Relaxed structures: Ti2VAl2

In Ti2VAl2, every V atom was replaced by Nb or Mo. Each began in the structure of Ti2VAl2, and the atoms and the lattice relaxed within its symmetry.

Ti2VAl2 (Amm2), relaxed in r2SCAN:
{"group": "Amm2", "cell": {"a": 2.676, "b": 4.342, "c": 13.241}, "sites": [["Al", "2b", 0.5, 0, 0.1895], ["Al", "2b", 0.5, 0, 0.4111], ["Ti", "2a", 0, 0, 0.0001], ["Ti", "2a", 0, 0, 0.7987], ["V", "2a", 0, 0, 0.6067]]}

Ti2VAl2 (Amm2), relaxed in PBEsol:
{"group": "Amm2", "cell": {"a": 2.668, "b": 4.315, "c": 13.113}, "sites": [["Al", "2b", 0.5, 0, 0.1897], ["Al", "2b", 0.5, 0, 0.4111], ["Ti", "2a", 0, 0, 0.0001], ["Ti", "2a", 0, 0, 0.7987], ["V", "2a", 0, 0, 0.6065]]}

Ti2VAl2 (Amm2), relaxed in r2SCAN+rVV10:
{"group": "Amm2", "cell": {"a": 2.67, "b": 4.335, "c": 13.209}, "sites": [["Al", "2b", 0.5, 0, 0.1896], ["Al", "2b", 0.5, 0, 0.411], ["Ti", "2a", 0, 0, 0.0001], ["Ti", "2a", 0, 0, 0.7987], ["V", "2a", 0, 0, 0.6067]]}

Ti2NbAl2 (Amm2), relaxed in PBEsol:
{"group": "Amm2", "cell": {"a": 2.749, "b": 4.432, "c": 13.32}, "sites": [["Al", "2b", 0.5, 0, 0.1932], ["Al", "2b", 0.5, 0, 0.4088], ["Nb", "2a", 0, 0, 0.6063], ["Ti", "2a", 0, 0, 0.8017], ["Ti", "2a", 0, 0, 0.9961]]}

Ti2NbAl2 (Amm2), relaxed in r2SCAN+rVV10:
{"group": "Amm2", "cell": {"a": 2.753, "b": 4.451, "c": 13.433}, "sites": [["Al", "2b", 0.5, 0, 0.1933], ["Al", "2b", 0.5, 0, 0.4088], ["Nb", "2a", 0, 0, 0.6063], ["Ti", "2a", 0, 0, 0.8016], ["Ti", "2a", 0, 0, 0.9962]]}

Ti2MoAl2 (Amm2), unstable to distortion according to a learned potential, relaxed in PBEsol:
{"group": "Amm2", "cell": {"a": 2.689, "b": 4.358, "c": 13.322}, "sites": [["Al", "2b", 0.5, 0, 0.1913], ["Al", "2b", 0.5, 0, 0.409], ["Mo", "2a", 0, 0, 0.606], ["Ti", "2a", 0, 0, 0.8002], ["Ti", "2a", 0, 0, 0.9996]]}

Ti2MoAl2 (Amm2), unstable to distortion according to a learned potential, relaxed in r2SCAN+rVV10:
{"group": "Amm2", "cell": {"a": 2.697, "b": 4.377, "c": 13.392}, "sites": [["Al", "2b", 0.5, 0, 0.1914], ["Al", "2b", 0.5, 0, 0.4087], ["Mo", "2a", 0, 0, 0.6061], ["Ti", "2a", 0, 0, 0.7999], ["Ti", "2a", 0, 0, 0.9999]]}

Ti2NbAl2 (Amm2), held on the lattice of Ti2VAl2, relaxed in r2SCAN:
{"group": "Amm2", "cell": {"a": 2.676, "b": 4.342, "c": 13.24}, "sites": [["Al", "2b", 0.5, 0, 0.1948], ["Al", "2b", 0.5, 0, 0.4076], ["Nb", "2a", 0, 0, 0.6058], ["Ti", "2a", 0, 0, 0.8018], ["Ti", "2a", 0, 0, 0.996]]}

Ti2NbAl2 (Amm2), held on the lattice of Ti2VAl2, relaxed in PBEsol:
{"group": "Amm2", "cell": {"a": 2.668, "b": 4.315, "c": 13.113}, "sites": [["Al", "2b", 0.5, 0, 0.1949], ["Al", "2b", 0.5, 0, 0.4075], ["Nb", "2a", 0, 0, 0.6059], ["Ti", "2a", 0, 0, 0.8019], ["Ti", "2a", 0, 0, 0.9959]]}

Ti2NbAl2 (Amm2), held on the lattice of Ti2VAl2, relaxed in r2SCAN+rVV10:
{"group": "Amm2", "cell": {"a": 2.67, "b": 4.335, "c": 13.21}, "sites": [["Al", "2b", 0.5, 0, 0.195], ["Al", "2b", 0.5, 0, 0.4075], ["Nb", "2a", 0, 0, 0.6058], ["Ti", "2a", 0, 0, 0.8018], ["Ti", "2a", 0, 0, 0.996]]}
